Relaxed structures: HfNbTi2C4

In HfNbTi2C4, every Ti atom was replaced by V or Ta. Each began in the structure of HfNbTi2C4, and the atoms and the lattice relaxed within its symmetry.

HfNbTi2C4 (P2/m), relaxed in PBEsol (our DFT code):
{"group": "P2/m", "cell": {"a": 5.388, "b": 3.129, "c": 5.418, "beta": 109.51}, "sites": [["C", "2m", 0.2579, 0, 0.7488], ["C", "2n", 0.2604, 0.5, 0.2576], ["Hf", "1a", 0, 0, 0], ["Nb", "1f", 0, 0.5, 0.5], ["Ti", "1e", 0.5, 0.5, 0], ["Ti", "1g", 0.5, 0, 0.5]]}

HfNbTi2C4 (P2/m), relaxed in optB86b-vdW (VASP):
{"group": "P2/m", "cell": {"a": 5.426, "b": 3.149, "c": 5.455, "beta": 109.51}, "sites": [["C", "2m", 0.2588, 0, 0.7499], ["C", "2n", 0.2607, 0.5, 0.2569], ["Hf", "1a", 0, 0, 0], ["Nb", "1f", 0, 0.5, 0.5], ["Ti", "1e", 0.5, 0.5, 0], ["Ti", "1g", 0.5, 0, 0.5]]}

HfNbV2C4 (P2/m), relaxed in PBEsol (our DFT code):
{"group": "P2/m", "cell": {"a": 5.278, "b": 3.07, "c": 5.318, "beta": 109.56}, "sites": [["C", "2m", 0.2682, 0, 0.7525], ["C", "2n", 0.2708, 0.5, 0.2606], ["Hf", "1a", 0, 0, 0], ["Nb", "1f", 0, 0.5, 0.5], ["V", "1e", 0.5, 0.5, 0], ["V", "1g", 0.5, 0, 0.5]]}

HfNbTa2C4 (P2/m), relaxed in optB86b-vdW (VASP):
{"group": "P2/m", "cell": {"a": 5.523, "b": 3.187, "c": 5.523, "beta": 109.35}, "sites": [["C", "2m", 0.2566, 0, 0.7509], ["C", "2n", 0.2575, 0.5, 0.2536], ["Hf", "1a", 0, 0, 0], ["Nb", "1f", 0, 0.5, 0.5], ["Ta", "1e", 0.5, 0.5, 0], ["Ta", "1g", 0.5, 0, 0.5]]}

HfNbV2C4 (P2/m), held on the lattice of HfNbTi2C4, relaxed in r2SCAN (our DFT code):
{"group": "P2/m", "cell": {"a": 5.43, "b": 3.151, "c": 5.458, "beta": 109.52}, "sites": [["C", "2m", 0.2653, 0, 0.7512], ["C", "2n", 0.2678, 0.5, 0.2599], ["Hf", "1a", 0, 0, 0], ["Nb", "1f", 0, 0.5, 0.5], ["V", "1e", 0.5, 0.5, 0], ["V", "1g", 0.5, 0, 0.5]]}

HfNbV2C4 (P2/m), held on the lattice of HfNbTi2C4, relaxed in PBEsol (our DFT code):
{"group": "P2/m", "cell": {"a": 5.388, "b": 3.129, "c": 5.418, "beta": 109.51}, "sites": [["C", "2m", 0.2665, 0, 0.7516], ["C", "2n", 0.2692, 0.5, 0.2604], ["Hf", "1a", 0, 0, 0], ["Nb", "1f", 0, 0.5, 0.5], ["V", "1e", 0.5, 0.5, 0], ["V", "1g", 0.5, 0, 0.5]]}
